Crystal record: Ti2NbS2Se4 (P3m1)

Ti2NbS2Se4 was derived from Ti2VS2Se4 (P3m1; itself made from TiSe2 by substitution) by replacing V by Nb.

Method
We optimised the atoms and lattice with plane-wave rev-vdW-DF2 in VASP, keeping the symmetry.

Computing times, on virtual CPUs of a shared server
Method | k-points | One run
rev-vdW-DF2 (VASP) | 11×11×2 | 2.8 min on 8 CPUs
One run is the wall time to compute the 9-atom cell from scratch, at fixed geometry with those k-points, plus any analysis of its bands, orbitals and charges, which differs between methods.

A machine-learned potential finds that this structure, once disturbed, distorts and gains at least 15 meV per atom. The density of states is a broadened average over interpolated bands, and can be 20% or more from the value at the Fermi level itself. The formation energy's elemental references include the S8 molecule.

Properties
Property | rev-vdW-DF2
Formation energy (eV/atom) | −1.160
Volume per atom (Å³) | 20.66
Density of states at E_F (states/eV per atom) | 0.42

It has no band gap in rev-vdW-DF2, and the states at the Fermi level are mainly Ti d and Nb d.

Structure
The crystal is trigonal (P3m1). Its primitive cell in POSCAR format:
Ti2NbS2Se4
1.0
2.9912 0 -1.727
-2.9912 0 -1.727
0 17.9986 0
S Ti Nb Se
2 2 1 4
Direct
0.3333 0.6667 0.4175
0.6667 0.3333 0.911
0 0 0.3422
0 0 0.6652
0 0 0.9936
0.3333 0.6667 0.0877
0.6667 0.3333 0.2523
0.6667 0.3333 0.5776
0.3333 0.6667 0.753